Relaxed structures: Fe3CoPdNi

A uniaxial stress strained Fe3CoPdNi along [001]. Positive strain is tensile. Indices refer to the conventional cell of the ordered crystal (Amm2). The atoms and the rest of the lattice relaxed, so that the only stress is the imposed one.

Fe3CoPdNi (Amm2), -1.5% uniaxial strain along [001], spin-polarized, relaxed in PBEsol:
{"group": "Amm2", "cell": {"a": 3.585, "b": 3.664, "c": 10.588}, "sites": [["Co", "2b", 0.5, 0, 0.4956], ["Fe", "2a", 0, 0, 0.3408], ["Fe", "2a", 0, 0, 0.665], ["Fe", "2a", 0, 0, 0.9943], ["Ni", "2b", 0.5, 0, 0.8366], ["Pd", "2b", 0.5, 0, 0.1678]]}

Fe3CoPdNi (Amm2), -0.75% uniaxial strain along [001], spin-polarized, relaxed in PBEsol:
{"group": "Amm2", "cell": {"a": 3.575, "b": 3.651, "c": 10.669}, "sites": [["Co", "2b", 0.5, 0, 0.4957], ["Fe", "2a", 0, 0, 0.3405], ["Fe", "2a", 0, 0, 0.6651], ["Fe", "2a", 0, 0, 0.9943], ["Ni", "2b", 0.5, 0, 0.8365], ["Pd", "2b", 0.5, 0, 0.1678]]}

Fe3CoPdNi (Amm2), +0.75% uniaxial strain along [001], spin-polarized, relaxed in PBEsol:
{"group": "Amm2", "cell": {"a": 3.556, "b": 3.626, "c": 10.83}, "sites": [["Co", "2b", 0.5, 0, 0.4958], ["Fe", "2a", 0, 0, 0.3402], ["Fe", "2a", 0, 0, 0.6654], ["Fe", "2a", 0, 0, 0.9945], ["Ni", "2b", 0.5, 0, 0.8363], ["Pd", "2b", 0.5, 0, 0.1679]]}

Fe3CoPdNi (Amm2), +1.5% uniaxial strain along [001], spin-polarized, relaxed in PBEsol:
{"group": "Amm2", "cell": {"a": 3.547, "b": 3.615, "c": 10.91}, "sites": [["Co", "2b", 0.5, 0, 0.4959], ["Fe", "2a", 0, 0, 0.34], ["Fe", "2a", 0, 0, 0.6655], ["Fe", "2a", 0, 0, 0.9946], ["Ni", "2b", 0.5, 0, 0.8362], ["Pd", "2b", 0.5, 0, 0.1679]]}

Fe3CoPdNi (Amm2), +1.5% uniaxial strain along [001], other dimensions held, spin-polarized, relaxed in PBEsol:
{"group": "Amm2", "cell": {"a": 3.565, "b": 3.639, "c": 10.91}, "sites": [["Co", "2b", 0.5, 0, 0.4959], ["Fe", "2a", 0, 0, 0.3401], ["Fe", "2a", 0, 0, 0.6653], ["Fe", "2a", 0, 0, 0.9945], ["Ni", "2b", 0.5, 0, 0.8362], ["Pd", "2b", 0.5, 0, 0.1679]]}
